Crystal record: Cu4Zn2SnGeSeS3Te4 (Cm)

This crystal was derived from Cu2ZnSnSe2Te2 (Fmm2) by replacing 75% of the Se by S in an ordered pattern, then replacing 50% of the Sn by Ge in an ordered pattern.

How was it computed?
We optimised the atoms and lattice with plane-wave r2SCAN in VASP, keeping the symmetry. We then ran the hybrid HSE06 (VASP) on the result. For comparison we relaxed it with PBEsol (VASP).

Computing times, on virtual CPUs of a shared Intel Xeon server
Method | k-points | One run
r2SCAN (VASP) | 4×4×3 | not given
r2SCAN (GPAW) | 4×4×3 | 43 min on 8 CPUs
PBEsol (VASP) | 4×4×3 | not given
HSE06 (VASP) | 2×2×2 | not given
HSE03 (VASP) | 2×2×2 | not given
One run is the wall time to compute the 16-atom cell from scratch, at fixed geometry with those k-points, plus any analysis of its bands, orbitals and charges, which differs between methods.

Spin-orbit coupling is left out of the properties listed below, though the crystal holds Te. The formation energy's elemental references include the S8 molecule.

Where are the atoms?
The crystal is monoclinic, Cm (No. 8), with a = 11.483 Å, b = 8.215 Å, c = 8.069 Å, β = 90.0°. Its sites are Cu 4b (0.0126, 0.246, 0.744), 4b (0.0037, 0.233, 0.256); Zn 2a (0.7216, 0, 0.508), 2a (0.2226, 0, 0.000); S 2a (0.1104, 0, 0.260), 2a (0.6025, 0, 0.746), 2a (0.1100, 0, 0.738); Se 2a (0.5985, 0, 0.256); Ge 2a (0.2285, 0, 0.499); Sn 2a (0.7300, 0, 0.994); Te 4b (0.3652, 0.253, 0.503), 4b (0.3764, 0.238, 0.997).

What does the calculation predict?
Band gap (eV): r2SCAN gives 0.00, HSE06 gives 0.36, PBEsol gives 0.00
Formation energy (eV/atom): r2SCAN gives −0.344, PBEsol gives −0.253
Volume per atom (Å³): r2SCAN gives 23.79, PBEsol gives 23.30

It has no band gap in r2SCAN.

What is known of its stability?
At 0 K, the machine-learned potential PET-OMat-S finds no imaginary vibration at the zone centre. Its r2SCAN energy of mixing from Cu4Zn2Sn2SeS3Te4 and Cu4Zn2Ge2SeS3Te4 in the Cm structure is +6 meV/atom.